Relaxed structures: Mg2Sc6C

One point defect at a time was put into Mg2Sc6C: Mg vacancy; Sc vacancy; N interstitial. The perfect cell has 36 atoms. Its lattice was held, and the atoms relaxed.

Mg2Sc6C (Fm-3m), relaxed in PBEsol:
{"group": "Fm-3m", "cell": {"a": 9.147}, "sites": [["C", "4a", 0, 0, 0], ["Mg", "8c", 0.25, 0.25, 0.25], ["Sc", "24e", 0, 0, 0.244]]}

A neutral Mg vacancy in Mg2Sc6C (Fm-3m), 36-atom cell, relaxed in r2SCAN:
{"group": "P-43m", "cell": {"a": 9.24}, "sites": [["C", "4e", 0.2462, 0.2462, 0.2462], ["Mg", "1b", 0.5, 0.5, 0.5], ["Mg", "3c", 0, 0.5, 0.5], ["Mg", "3d", 0, 0, 0.5], ["Sc", "12i", 0.0041, 0.2524, 0.2524], ["Sc", "12i", 0.25, 0.25, 0.4914]]}

A neutral Mg vacancy in Mg2Sc6C (Fm-3m), 36-atom cell, relaxed in PBEsol:
{"group": "P-43m", "cell": {"a": 9.147}, "sites": [["C", "4e", 0.2464, 0.2464, 0.2464], ["Mg", "1b", 0.5, 0.5, 0.5], ["Mg", "3c", 0, 0.5, 0.5], ["Mg", "3d", 0, 0, 0.5], ["Sc", "12i", 0.004, 0.2518, 0.2518], ["Sc", "12i", 0.2497, 0.2497, 0.4918]]}

A neutral Sc vacancy in Mg2Sc6C (Fm-3m), 36-atom cell, relaxed in r2SCAN:
{"group": "P4mm", "cell": {"a": 9.24, "c": 9.24}, "sites": [["C", "1a", 0, 0, 0.0019], ["C", "1b", 0.5, 0.5, 0.0188], ["C", "2c", 0, 0.5, 0.4975], ["Mg", "4d", 0.2453, 0.2453, 0.7482], ["Mg", "4d", 0.251, 0.251, 0.2503], ["Sc", "1a", 0, 0, 0.2435], ["Sc", "1a", 0, 0, 0.7588], ["Sc", "1b", 0.5, 0.5, 0.2508], ["Sc", "2c", 0, 0.5, 0.2546], ["Sc", "2c", 0, 0.5, 0.7422], ["Sc", "4e", 0, 0.2454, 0.9988], ["Sc", "4e", 0, 0.2566, 0.5], ["Sc", "4f", 0.2444, 0.5, 0.5056], ["Sc", "4f", 0.2616, 0.5, 0.9925]]}

A neutral Sc vacancy in Mg2Sc6C (Fm-3m), 36-atom cell, relaxed in PBEsol:
{"group": "P4mm", "cell": {"a": 9.147, "c": 9.147}, "sites": [["C", "1a", 0, 0, 0.0014], ["C", "1b", 0.5, 0.5, 0.0191], ["C", "2c", 0, 0.5, 0.4974], ["Mg", "4d", 0.2458, 0.2458, 0.748], ["Mg", "4d", 0.2511, 0.2511, 0.2503], ["Sc", "1a", 0, 0, 0.2433], ["Sc", "1a", 0, 0, 0.7577], ["Sc", "1b", 0.5, 0.5, 0.2512], ["Sc", "2c", 0, 0.5, 0.2541], ["Sc", "2c", 0, 0.5, 0.7423], ["Sc", "4e", 0, 0.2456, 0.9987], ["Sc", "4e", 0, 0.2563, 0.4997], ["Sc", "4f", 0.2442, 0.5, 0.5055], ["Sc", "4f", 0.2606, 0.5, 0.9938]]}

A neutral N interstitial in Mg2Sc6C (Fm-3m), 36-atom cell, relaxed in r2SCAN:
{"group": "Pm-3m", "cell": {"a": 9.24}, "sites": [["C", "1a", 0, 0, 0], ["C", "3c", 0, 0.5, 0.5], ["Mg", "8g", 0.2494, 0.2494, 0.2494], ["N", "1b", 0.5, 0.5, 0.5], ["Sc", "6e", 0, 0, 0.2434], ["Sc", "6f", 0.2537, 0.5, 0.5], ["Sc", "12h", 0, 0.2576, 0.5]]}

A neutral N interstitial in Mg2Sc6C (Fm-3m), 36-atom cell, relaxed in PBEsol:
{"group": "Pm-3m", "cell": {"a": 9.147}, "sites": [["C", "1a", 0, 0, 0], ["C", "3c", 0, 0.5, 0.5], ["Mg", "8g", 0.2495, 0.2495, 0.2495], ["N", "1b", 0.5, 0.5, 0.5], ["Sc", "6e", 0, 0, 0.2437], ["Sc", "6f", 0.2536, 0.5, 0.5], ["Sc", "12h", 0, 0.2571, 0.5]]}
